Orthorhombic TiMoN2 from first principles

TiMoN2 was built from WMoN2 (Amm2; itself made from WN by substitution) by replacing W by Ti.

How was it computed?
We optimised the atoms and lattice with plane-wave r2SCAN, keeping the symmetry. We then ran the hybrid HSE06 on the result. For comparison we relaxed it with PBEsol.

Computing times, on virtual CPUs of a shared AMD EPYC server
Method | k-points | One run
r2SCAN | 14×8×8 | 95 s on 1 CPU
PBEsol | 14×8×8 | 58 s on 1 CPU
r2SCAN+D3(BJ)+SOC | 14×8×8 | 1.9 min on 2 CPUs
HSE06 | 11×7×7 | 60 s on 6 CPUs
HISS | 11×7×7 | 69 s on 6 CPUs
One run is the wall time to compute the 8-atom cell from scratch, at fixed geometry with those k-points, plus any analysis of its bands, orbitals and charges, which differs between methods.

HSE06 tends to make a metal's bands too wide and its moments too large, so a GGA is often nearer to measurement. The density of states is a broadened average over interpolated bands, and can be 20% or more from the value at the Fermi level itself.

Where are the atoms?
The crystal is orthorhombic (Amm2). Its primitive cell in JSON:
{"lattice_angstrom": [[2.8491, 0.0, 0.0], [0.0, 2.7699, 4.9593], [0.0, -2.7699, 4.9593]], "species": ["N", "N", "N", "N", "Mo", "Mo", "Ti", "Ti"], "fractional": [[0.5, 0.5801, 0.0863], [0.0, 0.8324, 0.3349], [0.5, 0.0863, 0.5801], [0.0, 0.3349, 0.8324], [0.0, 0.2523, 0.2523], [0.5, 0.5, 0.5], [0.0, 0.7472, 0.7472], [0.5, 0.0002, 0.0002]]}

What does the calculation predict?
Property | Method and value
Formation energy (eV/atom) | r2SCAN gives −1.216, PBEsol gives −1.249
Volume per atom (Å³) | r2SCAN gives 9.78, PBEsol gives 9.60
Bulk modulus (GPa) | PBEsol gives 337
Density of states at E_F (states/eV per atom) | r2SCAN gives 0.22, HSE06 gives 0.11, PBEsol gives 0.27
Shear modulus (GPa) | PBEsol gives 239

It has no band gap in r2SCAN, and the states at the Fermi level are mainly Ti d and Mo d. It has none in HSE06 or HISS either.

What is known of its stability?
At 0 K, r2SCAN finds no imaginary vibration in a supercell of 160 atoms.